Relaxed structures: PtNiCu3

Biaxial strain was applied to PtNiCu3 in the (0001) plane. Positive strain is tensile. The atoms and the rest of the lattice relaxed, so that the only stress is the imposed one.

PtNiCu3 (R3m), spin-polarized, relaxed in PBEsol:
{"group": "R3m", "cell": {"a": 2.609, "c": 30.849}, "sites": [["Cu", "3a", 0, 0, 0.1965], ["Cu", "3a", 0, 0, 0.4003], ["Cu", "3a", 0, 0, 0.7986], ["Ni", "3a", 0, 0, 0.0038], ["Pt", "3a", 0, 0, 0.6008]]}

PtNiCu3 (R3m), +1% biaxial strain in the (0001) plane, spin-polarized, relaxed in PBEsol:
{"group": "R3m", "cell": {"a": 2.635, "c": 30.623}, "sites": [["Cu", "3a", 0, 0, 0.1965], ["Cu", "3a", 0, 0, 0.4003], ["Cu", "3a", 0, 0, 0.7986], ["Ni", "3a", 0, 0, 0.0038], ["Pt", "3a", 0, 0, 0.6008]]}

PtNiCu3 (R3m), +2% biaxial strain in the (0001) plane, spin-polarized, relaxed in PBEsol:
{"group": "R3m", "cell": {"a": 2.662, "c": 30.393}, "sites": [["Cu", "3a", 0, 0, 0.2014], ["Cu", "3a", 0, 0, 0.5996], ["Cu", "3a", 0, 0, 0.8035], ["Ni", "3a", 0, 0, 0.9963], ["Pt", "3a", 0, 0, 0.3992]]}

PtNiCu3 (R3m), +3% biaxial strain in the (0001) plane, spin-polarized, relaxed in PBEsol:
{"group": "R3m", "cell": {"a": 2.688, "c": 30.154}, "sites": [["Cu", "3a", 0, 0, 0.2014], ["Cu", "3a", 0, 0, 0.5996], ["Cu", "3a", 0, 0, 0.8035], ["Ni", "3a", 0, 0, 0.9963], ["Pt", "3a", 0, 0, 0.3992]]}

PtNiCu3 (R3m), +3% biaxial strain in the (0001) plane, other dimensions held, spin-polarized, relaxed in PBEsol:
{"group": "R3m", "cell": {"a": 2.688, "c": 30.849}, "sites": [["Cu", "3a", 0, 0, 0.2013], ["Cu", "3a", 0, 0, 0.5999], ["Cu", "3a", 0, 0, 0.8032], ["Ni", "3a", 0, 0, 0.9965], ["Pt", "3a", 0, 0, 0.3991]]}
